BiSbS2Br2 (Pmn21)

BiSbS2Br2 was derived from SbSBr (Pnma) by replacing 50% of the Sb by Bi in an ordered pattern.

GPAW relaxed the cell in PBE+D3(BJ), with GPAW's PBE PAW data sets, plane waves to 550 eV, Gaussian smearing of 0.02 eV, D3(BJ) dispersion. That geometry also served for the hybrid PBE0 (VASP). A copy was also relaxed with the machine-learned potential PET-OMat-S+D3(BJ).

Computing times, on virtual CPUs of a shared server
Method | k-points | One run
PBE+D3(BJ) (GPAW) | 3×6×3 | 4.7 min on 4 CPUs
r2SCAN+D3(BJ) (VASP) | 3×6×3 | not given
PBE0 (VASP) | 2×4×2 | not given
PET-OMat-S+D3(BJ) | n/a | under 1 s on 1 CPU
One run is the wall time to compute the 12-atom cell from scratch, at fixed geometry with those k-points, plus any analysis of its bands, orbitals and charges, which differs between methods.

The PBE0 k-mesh misses a band edge, which was reached by a step of 0.20 eV along the PBE+D3(BJ) bands. Spin-orbit coupling is left out of the properties listed below, though the crystal holds Bi. The formation energy's elemental references include the Br2 molecule and the S8 molecule.

The crystal is orthorhombic (Pmn21). Its primitive cell in extended XYZ format, in Å:
12
Lattice="0 8.1485 0 0 0 -3.9765 -9.7853 0 0" pbc="T T T"
S -0.47 6.827 -2.982
S -9.247 1.379 -0.994
S -4.355 2.695 -2.982
S -5.362 5.396 -0.994
Br -8.057 4.159 -2.982
Br -1.677 3.946 -0.994
Br -6.57 0.129 -2.982
Br -3.164 8.064 -0.994
Bi -1.351 1.194 -2.982
Bi -6.244 2.88 -0.994
Sb -8.554 7.133 -0.994
Sb -3.661 5.089 -2.982

At 0 K, PET-OMat-S+D3(BJ) finds no imaginary vibration in a supercell of 24 atoms.

Property | PBE+D3(BJ) | PBE0 | PET-OMat-S+D3(BJ)
Band gap (eV) | 1.70 | 3.08 | n/a
Formation energy (eV/atom) | −0.692 | n/a | −0.704
Volume per atom (Å³) | 26.42 | n/a | 26.51
Bulk modulus (GPa) | n/a | n/a | 25

In PBE+D3(BJ) the gap is indirect; the valence edge is mainly S p; the conduction edge is mainly Sb p and Bi p.